Relaxed structures: CaPdAlSi2

Biaxial strain was applied to CaPdAlSi2 in the (100) plane. Positive strain is tensile. The atoms and the rest of the lattice relaxed, so that the only stress is the imposed one.

CaPdAlSi2 (I-4m2), relaxed in optB88-vdW (VASP):
{"group": "I-4m2", "cell": {"a": 4.103, "c": 10.577}, "sites": [["Al", "2c", 0, 0.5, 0.25], ["Ca", "2a", 0, 0, 0], ["Pd", "2d", 0, 0.5, 0.75], ["Si", "4e", 0, 0, 0.3886]]}

CaPdAlSi2 (I-4m2), relaxed in r2SCAN+SOC (our DFT code):
{"group": "I-4m2", "cell": {"a": 4.081, "c": 10.53}, "sites": [["Al", "2c", 0, 0.5, 0.25], ["Ca", "2a", 0, 0, 0], ["Pd", "2d", 0, 0.5, 0.75], ["Si", "4e", 0, 0, 0.3884]]}

CaPdAlSi2 (I-4m2), relaxed in MS0 (VASP):
{"group": "I-4m2", "cell": {"a": 4.105, "c": 10.44}, "sites": [["Al", "2c", 0, 0.5, 0.25], ["Ca", "2a", 0, 0, 0], ["Pd", "2d", 0, 0.5, 0.75], ["Si", "4e", 0, 0, 0.3873]]}

CaPdAlSi2 (I-4m2), +1.2% biaxial strain in the (100) plane, relaxed in r2SCAN (our DFT code):
{"group": "Imm2", "cell": {"a": 4.048, "b": 4.131, "c": 10.657}, "sites": [["Al", "2b", 0, 0.5, 0.7493], ["Ca", "2a", 0, 0, 0.9995], ["Pd", "2b", 0, 0.5, 0.2506], ["Si", "2a", 0, 0, 0.3889], ["Si", "2a", 0, 0, 0.6117]]}

CaPdAlSi2 (I-4m2), +1.2% biaxial strain in the (100) plane, relaxed in PBEsol (our DFT code):
{"group": "Imm2", "cell": {"a": 4.009, "b": 4.095, "c": 10.645}, "sites": [["Al", "2b", 0, 0.5, 0.7491], ["Ca", "2a", 0, 0, 0.9995], ["Pd", "2b", 0, 0.5, 0.2509], ["Si", "2a", 0, 0, 0.3894], ["Si", "2a", 0, 0, 0.6112]]}

CaPdAlSi2 (I-4m2), +1.2% biaxial strain in the (100) plane, relaxed in optB88-vdW (VASP):
{"group": "Imm2", "cell": {"a": 4.066, "b": 4.152, "c": 10.704}, "sites": [["Al", "2b", 0, 0.5, 0.7493], ["Ca", "2a", 0, 0, 0.9994], ["Pd", "2b", 0, 0.5, 0.2508], ["Si", "2a", 0, 0, 0.3891], ["Si", "2a", 0, 0, 0.6114]]}

CaPdAlSi2 (I-4m2), +1.2% biaxial strain in the (100) plane, relaxed in r2SCAN+SOC (our DFT code):
{"group": "Imm2", "cell": {"a": 4.047, "b": 4.13, "c": 10.656}, "sites": [["Al", "2b", 0, 0.5, 0.7493], ["Ca", "2a", 0, 0, 0.9995], ["Pd", "2b", 0, 0.5, 0.2506], ["Si", "2a", 0, 0, 0.3889], ["Si", "2a", 0, 0, 0.6117]]}

CaPdAlSi2 (I-4m2), +1.2% biaxial strain in the (100) plane, relaxed in MS0 (VASP):
{"group": "Imm2", "cell": {"a": 4.071, "b": 4.154, "c": 10.565}, "sites": [["Al", "2b", 0, 0.5, 0.7495], ["Ca", "2a", 0, 0, 0.9995], ["Pd", "2b", 0, 0.5, 0.2505], ["Si", "2a", 0, 0, 0.3877], ["Si", "2a", 0, 0, 0.6129]]}

CaPdAlSi2 (I-4m2), +1.2% biaxial strain in the (100) plane, relaxed in HSE06 (our DFT code):
{"group": "Imm2", "cell": {"a": 4.056, "b": 4.136, "c": 10.643}, "sites": [["Al", "2b", 0, 0.5, 0.7495], ["Ca", "2a", 0, 0, 0.9995], ["Pd", "2b", 0, 0.5, 0.2505], ["Si", "2a", 0, 0, 0.3889], ["Si", "2a", 0, 0, 0.6116]]}

CaPdAlSi2 (I-4m2), +2.4% biaxial strain in the (100) plane, relaxed in r2SCAN (our DFT code):
{"group": "Imm2", "cell": {"a": 4.015, "b": 4.18, "c": 10.783}, "sites": [["Al", "2b", 0, 0.5, 0.7489], ["Ca", "2a", 0, 0, 0.9989], ["Pd", "2b", 0, 0.5, 0.251], ["Si", "2a", 0, 0, 0.3894], ["Si", "2a", 0, 0, 0.6119]]}

CaPdAlSi2 (I-4m2), +2.4% biaxial strain in the (100) plane, relaxed in PBEsol (our DFT code):
{"group": "Imm2", "cell": {"a": 3.974, "b": 4.143, "c": 10.771}, "sites": [["Al", "2b", 0, 0.5, 0.7483], ["Ca", "2a", 0, 0, 0.9989], ["Pd", "2b", 0, 0.5, 0.2516], ["Si", "2a", 0, 0, 0.3899], ["Si", "2a", 0, 0, 0.6113]]}

CaPdAlSi2 (I-4m2), +2.4% biaxial strain in the (100) plane, relaxed in optB88-vdW (VASP):
{"group": "Imm2", "cell": {"a": 4.032, "b": 4.201, "c": 10.831}, "sites": [["Al", "2b", 0, 0.5, 0.7488], ["Ca", "2a", 0, 0, 0.9989], ["Pd", "2b", 0, 0.5, 0.2513], ["Si", "2a", 0, 0, 0.3896], ["Si", "2a", 0, 0, 0.6115]]}

CaPdAlSi2 (I-4m2), +2.4% biaxial strain in the (100) plane, relaxed in r2SCAN+SOC (our DFT code):
{"group": "Imm2", "cell": {"a": 4.013, "b": 4.179, "c": 10.782}, "sites": [["Al", "2b", 0, 0.5, 0.7489], ["Ca", "2a", 0, 0, 0.9989], ["Pd", "2b", 0, 0.5, 0.251], ["Si", "2a", 0, 0, 0.3894], ["Si", "2a", 0, 0, 0.6119]]}

CaPdAlSi2 (I-4m2), +2.4% biaxial strain in the (100) plane, relaxed in MS0 (VASP):
{"group": "Imm2", "cell": {"a": 4.037, "b": 4.204, "c": 10.69}, "sites": [["Al", "2b", 0, 0.5, 0.7491], ["Ca", "2a", 0, 0, 0.9987], ["Pd", "2b", 0, 0.5, 0.2509], ["Si", "2a", 0, 0, 0.3882], ["Si", "2a", 0, 0, 0.6131]]}

CaPdAlSi2 (I-4m2), +2.4% biaxial strain in the (100) plane, relaxed in HSE06 (our DFT code):
{"group": "Imm2", "cell": {"a": 4.022, "b": 4.185, "c": 10.769}, "sites": [["Al", "2b", 0, 0.5, 0.7491], ["Ca", "2a", 0, 0, 0.9989], ["Pd", "2b", 0, 0.5, 0.2508], ["Si", "2a", 0, 0, 0.3896], ["Si", "2a", 0, 0, 0.6115]]}

CaPdAlSi2 (I-4m2), +3.6% biaxial strain in the (100) plane, relaxed in r2SCAN (our DFT code):
{"group": "Imm2", "cell": {"a": 3.985, "b": 4.229, "c": 10.91}, "sites": [["Al", "2b", 0, 0.5, 0.7486], ["Ca", "2a", 0, 0, 0.9983], ["Pd", "2b", 0, 0.5, 0.2512], ["Si", "2a", 0, 0, 0.3898], ["Si", "2a", 0, 0, 0.6121]]}

CaPdAlSi2 (I-4m2), +3.6% biaxial strain in the (100) plane, relaxed in PBEsol (our DFT code):
{"group": "Imm2", "cell": {"a": 3.942, "b": 4.192, "c": 10.897}, "sites": [["Al", "2b", 0, 0.5, 0.7478], ["Ca", "2a", 0, 0, 0.9984], ["Pd", "2b", 0, 0.5, 0.252], ["Si", "2a", 0, 0, 0.3903], ["Si", "2a", 0, 0, 0.6115]]}

CaPdAlSi2 (I-4m2), +3.6% biaxial strain in the (100) plane, relaxed in optB88-vdW (VASP):
{"group": "Imm2", "cell": {"a": 4.001, "b": 4.25, "c": 10.958}, "sites": [["Al", "2b", 0, 0.5, 0.7485], ["Ca", "2a", 0, 0, 0.9983], ["Pd", "2b", 0, 0.5, 0.2517], ["Si", "2a", 0, 0, 0.3899], ["Si", "2a", 0, 0, 0.6116]]}

CaPdAlSi2 (I-4m2), +3.6% biaxial strain in the (100) plane, relaxed in r2SCAN+SOC (our DFT code):
{"group": "Imm2", "cell": {"a": 3.984, "b": 4.228, "c": 10.909}, "sites": [["Al", "2b", 0, 0.5, 0.7486], ["Ca", "2a", 0, 0, 0.9983], ["Pd", "2b", 0, 0.5, 0.2512], ["Si", "2a", 0, 0, 0.3898], ["Si", "2a", 0, 0, 0.6121]]}

CaPdAlSi2 (I-4m2), +3.6% biaxial strain in the (100) plane, relaxed in MS0 (VASP):
{"group": "Imm2", "cell": {"a": 4.006, "b": 4.253, "c": 10.816}, "sites": [["Al", "2b", 0, 0.5, 0.749], ["Ca", "2a", 0, 0, 0.9982], ["Pd", "2b", 0, 0.5, 0.251], ["Si", "2a", 0, 0, 0.3886], ["Si", "2a", 0, 0, 0.6132]]}

CaPdAlSi2 (I-4m2), +3.6% biaxial strain in the (100) plane, relaxed in HSE06 (our DFT code):
{"group": "Imm2", "cell": {"a": 3.991, "b": 4.234, "c": 10.895}, "sites": [["Al", "2b", 0, 0.5, 0.749], ["Ca", "2a", 0, 0, 0.9983], ["Pd", "2b", 0, 0.5, 0.2509], ["Si", "2a", 0, 0, 0.3901], ["Si", "2a", 0, 0, 0.6117]]}

CaPdAlSi2 (I-4m2), +3.6% biaxial strain in the (100) plane, other dimensions held, relaxed in r2SCAN (our DFT code):
{"group": "Imm2", "cell": {"a": 4.082, "b": 4.229, "c": 10.91}, "sites": [["Al", "2b", 0, 0.5, 0.7494], ["Ca", "2a", 0, 0, 0.9989], ["Pd", "2b", 0, 0.5, 0.2503], ["Si", "2a", 0, 0, 0.3886], ["Si", "2a", 0, 0, 0.6127]]}

CaPdAlSi2 (I-4m2), +3.6% biaxial strain in the (100) plane, other dimensions held, relaxed in PBEsol (our DFT code):
{"group": "Imm2", "cell": {"a": 4.046, "b": 4.192, "c": 10.897}, "sites": [["Al", "2b", 0, 0.5, 0.749], ["Ca", "2a", 0, 0, 0.999], ["Pd", "2b", 0, 0.5, 0.2509], ["Si", "2a", 0, 0, 0.389], ["Si", "2a", 0, 0, 0.6122]]}

CaPdAlSi2 (I-4m2), +3.6% biaxial strain in the (100) plane, other dimensions held, relaxed in optB88-vdW (VASP):
{"group": "Imm2", "cell": {"a": 4.103, "b": 4.25, "c": 10.958}, "sites": [["Al", "2b", 0, 0.5, 0.7494], ["Ca", "2a", 0, 0, 0.9989], ["Pd", "2b", 0, 0.5, 0.2507], ["Si", "2a", 0, 0, 0.3887], ["Si", "2a", 0, 0, 0.6123]]}

CaPdAlSi2 (I-4m2), +3.6% biaxial strain in the (100) plane, other dimensions held, relaxed in r2SCAN+SOC (our DFT code):
{"group": "Imm2", "cell": {"a": 4.081, "b": 4.228, "c": 10.909}, "sites": [["Al", "2b", 0, 0.5, 0.7494], ["Ca", "2a", 0, 0, 0.9989], ["Pd", "2b", 0, 0.5, 0.2503], ["Si", "2a", 0, 0, 0.3886], ["Si", "2a", 0, 0, 0.6128]]}

CaPdAlSi2 (I-4m2), +3.6% biaxial strain in the (100) plane, other dimensions held, relaxed in MS0 (VASP):
{"group": "Imm2", "cell": {"a": 4.105, "b": 4.253, "c": 10.816}, "sites": [["Al", "2b", 0, 0.5, 0.7497], ["Ca", "2a", 0, 0, 0.9988], ["Pd", "2b", 0, 0.5, 0.2502], ["Si", "2a", 0, 0, 0.3874], ["Si", "2a", 0, 0, 0.6139]]}

CaPdAlSi2 (I-4m2), +3.6% biaxial strain in the (100) plane, other dimensions held, relaxed in HSE06 (our DFT code):
{"group": "Imm2", "cell": {"a": 4.087, "b": 4.234, "c": 10.895}, "sites": [["Al", "2b", 0, 0.5, 0.7496], ["Ca", "2a", 0, 0, 0.9989], ["Pd", "2b", 0, 0.5, 0.2502], ["Si", "2a", 0, 0, 0.389], ["Si", "2a", 0, 0, 0.6123]]}
